Relaxed structures: Ti4Al2CN

In Ti4Al2CN, every Ti atom was replaced by Zr, Nb or W. Each began in the structure of Ti4Al2CN, and the atoms and the lattice relaxed within its symmetry.

Ti4Al2CN (P-3m1), relaxed in PBEsol (our DFT code):
{"group": "P-3m1", "cell": {"a": 3.004, "c": 13.553}, "sites": [["Al", "2d", "1/3", "2/3", 0.7481], ["C", "1a", 0, 0, 0], ["N", "1b", 0, 0, 0.5], ["Ti", "2d", "1/3", "2/3", 0.0849], ["Ti", "2d", "1/3", "2/3", 0.4167]]}

Ti4Al2CN (P-3m1), relaxed in LDA (Quantum ESPRESSO):
{"group": "P-3m1", "cell": {"a": 2.983, "c": 13.424}, "sites": [["Al", "2d", "1/3", "2/3", 0.7481], ["C", "1a", 0, 0, 0], ["N", "1b", 0, 0, 0.5], ["Ti", "2d", "1/3", "2/3", 0.0851], ["Ti", "2d", "1/3", "2/3", 0.4166]]}

Zr4Al2CN (P-3m1), relaxed in r2SCAN (our DFT code):
{"group": "P-3m1", "cell": {"a": 3.287, "c": 14.436}, "sites": [["Al", "2d", "1/3", "2/3", 0.7475], ["C", "1a", 0, 0, 0], ["N", "1b", 0, 0, 0.5], ["Zr", "2d", "1/3", "2/3", 0.0885], ["Zr", "2d", "1/3", "2/3", 0.4132]]}

Nb4Al2CN (P-3m1), relaxed in LDA (Quantum ESPRESSO):
{"group": "P-3m1", "cell": {"a": 3.036, "c": 13.836}, "sites": [["Al", "2d", "1/3", "2/3", 0.7497], ["C", "1a", 0, 0, 0], ["N", "1b", 0, 0, 0.5], ["Nb", "2d", "1/3", "2/3", 0.0901], ["Nb", "2d", "1/3", "2/3", 0.4095]]}

Nb4Al2CN (P-3m1), relaxed in PBE (CP2K):
{"group": "P-3m1", "cell": {"a": 3.087, "c": 14.092}, "sites": [["Al", "2d", "1/3", "2/3", 0.75], ["C", "1a", 0, 0, 0], ["N", "1b", 0, 0, 0.5], ["Nb", "2d", "1/3", "2/3", 0.0898], ["Nb", "2d", "1/3", "2/3", 0.4087]]}

W4Al2CN (P-3m1), relaxed in r2SCAN (our DFT code):
{"group": "P-3m1", "cell": {"a": 2.863, "c": 14.547}, "sites": [["Al", "2d", "1/3", "2/3", 0.7536], ["C", "1a", 0, 0, 0], ["N", "1b", 0, 0, 0.5], ["W", "2d", "1/3", "2/3", 0.0934], ["W", "2d", "1/3", "2/3", 0.4016]]}

Zr4Al2CN (P-3m1), held on the lattice of Ti4Al2CN, relaxed in PBEsol (our DFT code):
{"group": "P-3m1", "cell": {"a": 3.004, "c": 13.553}, "sites": [["Al", "2d", "1/3", "2/3", 0.7483], ["C", "1a", 0, 0, 0], ["N", "1b", 0, 0, 0.5], ["Zr", "2d", "1/3", "2/3", 0.0942], ["Zr", "2d", "1/3", "2/3", 0.4078]]}

Zr4Al2CN (P-3m1), held on the lattice of Ti4Al2CN, relaxed in r2SCAN (our DFT code):
{"group": "P-3m1", "cell": {"a": 3.019, "c": 13.638}, "sites": [["Al", "2d", "1/3", "2/3", 0.7483], ["C", "1a", 0, 0, 0], ["N", "1b", 0, 0, 0.5], ["Zr", "2d", "1/3", "2/3", 0.0942], ["Zr", "2d", "1/3", "2/3", 0.4074]]}
